Relaxed structures: Ba3P2As4I4

In Ba3P2As4I4, every Ba atom was replaced by Ca, Sr or Pb. Each began in the structure of Ba3P2As4I4, and the atoms and the lattice relaxed within its symmetry.

Ba3P2As4I4 (P3m1), unstable to distortion according to a learned potential, relaxed in PBE (VASP):
{"group": "P3m1", "cell": {"a": 7.09, "c": 11.755}, "sites": [["As", "1a", 0, 0, 0.0354], ["As", "3d", 0.1662, 0.3325, 0.3328], ["Ba", "1a", 0, 0, 0.5582], ["Ba", "1b", "1/3", "2/3", 0.1073], ["Ba", "1c", "2/3", "1/3", 0.3558], ["I", "1c", "2/3", "1/3", 0.0684], ["I", "3d", 0.0097, 0.5049, 0.6316], ["P", "1a", 0, 0, 0.2211], ["P", "1c", "2/3", "1/3", 0.7607]]}

Pb3P2As4I4 (P3m1), held on the lattice of Ba3P2As4I4, relaxed in PBE (VASP):
{"group": "P3m1", "cell": {"a": 7.089, "c": 11.781}, "sites": [["As", "1a", 0, 0, 0.0333], ["As", "3d", 0.1638, 0.3276, 0.3241], ["I", "1c", "2/3", "1/3", 0.0745], ["I", "3d", 0.0128, 0.5064, 0.6529], ["P", "1a", 0, 0, 0.2197], ["P", "1c", "2/3", "1/3", 0.7593], ["Pb", "1a", 0, 0, 0.5049], ["Pb", "1b", "1/3", "2/3", 0.1515], ["Pb", "1c", "2/3", "1/3", 0.3259]]}
